Relaxed structures: Ba3HfSn2O9

In Ba3HfSn2O9, a fraction x of the Sn atoms was replaced by Ti. Every composition used one cell of 15 atoms with 2 of these sites, and the atoms and the lattice relaxed.

Ba3HfSn2O9 (P-3m1), relaxed in LDA+U (our DFT code):
{"group": "P-3m1", "cell": {"a": 5.791, "c": 7.094}, "sites": [["Ba", "1a", 0, 0, 0], ["Ba", "2d", "1/3", "2/3", 0.3303], ["Hf", "1b", 0, 0, 0.5], ["O", "3e", 0, 0.5, 0], ["O", "6i", 0.1668, 0.3337, 0.6671], ["Sn", "2d", "1/3", "2/3", 0.8328]]}

Ba3HfSn2O9 (P-3m1), relaxed in mBEEF (VASP):
{"group": "P-3m1", "cell": {"a": 5.869, "c": 7.182}, "sites": [["Ba", "1a", 0, 0, 0], ["Ba", "2d", "1/3", "2/3", 0.3307], ["Hf", "1b", 0, 0, 0.5], ["O", "3e", 0, 0.5, 0], ["O", "6i", 0.1663, 0.3326, 0.6662], ["Sn", "2d", "1/3", "2/3", 0.8323]]}

Ba3HfSn2O9 (P-3m1), relaxed in vdW-DF-cx (SIESTA):
{"group": "P-3m1", "cell": {"a": 5.894, "c": 7.221}, "sites": [["Ba", "1a", 0, 0, 0], ["Ba", "2d", "1/3", "2/3", 0.3285], ["Hf", "1b", 0, 0, 0.5], ["O", "3e", 0, 0.5, 0], ["O", "6i", 0.1658, 0.3315, 0.6655], ["Sn", "2d", "1/3", "2/3", 0.8305]]}

Ba3HfTiSnO9 (P3m1), relaxed in r2SCAN (our DFT code):
{"group": "P3m1", "cell": {"a": 5.796, "c": 7.103}, "sites": [["Ba", "1a", 0, 0, 0.9982], ["Ba", "1b", "1/3", "2/3", 0.3304], ["Ba", "1c", "2/3", "1/3", 0.6713], ["Hf", "1a", 0, 0, 0.5033], ["O", "3d", 0.0078, 0.5039, 0.9949], ["O", "3d", 0.1714, 0.3429, 0.6728], ["O", "3d", 0.3342, 0.1671, 0.333], ["Sn", "1c", "2/3", "1/3", 0.1622], ["Ti", "1b", "1/3", "2/3", 0.8326]]}

Ba3HfTiSnO9 (P3m1), relaxed in PBEsol (VASP):
{"group": "P3m1", "cell": {"a": 5.767, "c": 7.068}, "sites": [["Ba", "1a", 0, 0, 0.9982], ["Ba", "1b", "1/3", "2/3", 0.3311], ["Ba", "1c", "2/3", "1/3", 0.6711], ["Hf", "1a", 0, 0, 0.5041], ["O", "3d", 0.0087, 0.5044, 0.994], ["O", "3d", 0.1711, 0.3423, 0.6723], ["O", "3d", 0.3328, 0.1664, 0.3339], ["Sn", "1c", "2/3", "1/3", 0.1625], ["Ti", "1b", "1/3", "2/3", 0.8325]]}

Ba3HfTiSnO9 (P3m1), relaxed in LDA+U (our DFT code):
{"group": "P3m1", "cell": {"a": 5.723, "c": 7.014}, "sites": [["Ba", "1a", 0, 0, 0.9994], ["Ba", "1b", "1/3", "2/3", 0.3311], ["Ba", "1c", "2/3", "1/3", 0.6703], ["Hf", "1a", 0, 0, 0.5045], ["O", "3d", 0.0081, 0.504, 0.9943], ["O", "3d", 0.1714, 0.3428, 0.6725], ["O", "3d", 0.3337, 0.1668, 0.333], ["Sn", "1c", "2/3", "1/3", 0.1618], ["Ti", "1b", "1/3", "2/3", 0.8332]]}

Ba3HfTiSnO9 (P3m1), relaxed in mBEEF (VASP):
{"group": "P3m1", "cell": {"a": 5.799, "c": 7.108}, "sites": [["Ba", "1a", 0, 0, 0.9974], ["Ba", "1b", "1/3", "2/3", 0.3308], ["Ba", "1c", "2/3", "1/3", 0.6711], ["Hf", "1a", 0, 0, 0.5029], ["O", "3d", 0.0078, 0.5039, 0.9947], ["O", "3d", 0.1708, 0.3416, 0.672], ["O", "3d", 0.3326, 0.1663, 0.3342], ["Sn", "1c", "2/3", "1/3", 0.163], ["Ti", "1b", "1/3", "2/3", 0.832]]}

Ba3HfTiSnO9 (P3m1), relaxed in vdW-DF-cx (SIESTA):
{"group": "P3m1", "cell": {"a": 5.808, "c": 7.119}, "sites": [["Ba", "1a", 0, 0, 0.9996], ["Ba", "1b", "1/3", "2/3", 0.3304], ["Ba", "1c", "2/3", "1/3", 0.6704], ["Hf", "1a", 0, 0, 0.5057], ["O", "3d", 0.0104, 0.5052, 0.9929], ["O", "3d", 0.1714, 0.3428, 0.6724], ["O", "3d", 0.3318, 0.1659, 0.3347], ["Sn", "1c", "2/3", "1/3", 0.1623], ["Ti", "1b", "1/3", "2/3", 0.8315]]}

Ba3HfTi2O9 (P-3m1), relaxed in LDA+U (our DFT code):
{"group": "P-3m1", "cell": {"a": 5.658, "c": 6.935}, "sites": [["Ba", "1a", 0, 0, 0], ["Ba", "2d", "1/3", "2/3", 0.3294], ["Hf", "1b", 0, 0, 0.5], ["O", "3e", 0, 0.5, 0], ["O", "6i", 0.1711, 0.3423, 0.6728], ["Ti", "2d", "1/3", "2/3", 0.8376]]}

Ba3HfTi2O9 (P-3m1), relaxed in mBEEF (VASP):
{"group": "P-3m1", "cell": {"a": 5.73, "c": 7.026}, "sites": [["Ba", "1a", 0, 0, 0], ["Ba", "2d", "1/3", "2/3", 0.3278], ["Hf", "1b", 0, 0, 0.5], ["O", "3e", 0, 0.5, 0], ["O", "6i", 0.1705, 0.341, 0.672], ["Ti", "2d", "1/3", "2/3", 0.8359]]}

Ba3HfTi2O9 (P-3m1), relaxed in vdW-DF-cx (SIESTA):
{"group": "P-3m1", "cell": {"a": 5.725, "c": 7.019}, "sites": [["Ba", "1a", 0, 0, 0], ["Ba", "2d", "1/3", "2/3", 0.3288], ["Hf", "1b", 0, 0, 0.5], ["O", "3e", 0, 0.5, 0], ["O", "6i", 0.1711, 0.3423, 0.6728], ["Ti", "2d", "1/3", "2/3", 0.8371]]}
